MgCoC (P6222)

The starting structure is that of MgIrB (P6222), with Ir replaced by Co, and B replaced by C.

VASP relaxed the atoms and the lattice in PBE, with PBE PAW potentials (C, Mg, Co), a 520 eV cutoff, Gaussian smearing of 0.1 eV and 6×6×3 k-points along the computed cell's own vectors. The spins are collinear and spin–orbit coupling is left out, so no moment has an orbital part. An atom's moment is the part within a sphere round it, so the atoms' moments needn't add up to the cell's.

Computing times, on virtual CPUs of a shared server
Method | k-points | Work | Runs | Total CPU time
PBE (VASP) | 6×6×3 | 1 cell of 18 atoms, relaxed | 5 | 31 min
A total includes any relaxation, mostly from another method's geometry, and further runs for band edges, spin states, other properties or references, whose cells and meshes can differ.

The PBE formation energy is against the pure elements, each relaxed by the same method, and has no fitted corrections. In a test on known compounds, such values lay typically 0.05 eV per atom from measured enthalpies, and over 0.18 in one case of ten.

Net spin moment of the 18-atom cell: PBE gives 0.00 μB
Formation energy: PBE gives 0.284 eV/atom
Volume: PBE gives 10.32 Å³ per atom

In PBE the state given has no atom with a moment of 0.1 μB or more, and no gap or one of under 0.1 eV. Its spins started with sizes of 2.5 μB on Co. The crystal was first relaxed from a start with parallel spins, and two other patterns of signs were then tried at that geometry. Both ended with much the same moments as the first. An order that wasn't tried may lie lower. The relaxation kept the symmetry of the atoms and their starting spins. Any distortions of under 0.02 Å were then averaged out.

As the formation energy is positive, the crystal is unstable against its elements in this method.

The crystal is hexagonal, P6222 (No. 180), with a = 4.897 Å, c = 8.946 Å. These and the sites are of the conventional cell, and the computed one has 18 atoms.

Element | Site | Position | Spin moment in PBE (μB)
C | 6j | 0.1767, 0.5884, 0.1667 | 0.00
Mg | 3c | 1/2, 0, 0 | 0.00
Mg | 3b | 0, 0, 0.1667 | 0.00
Co | 6f | 1/2, 0, 0.2804 | 0.00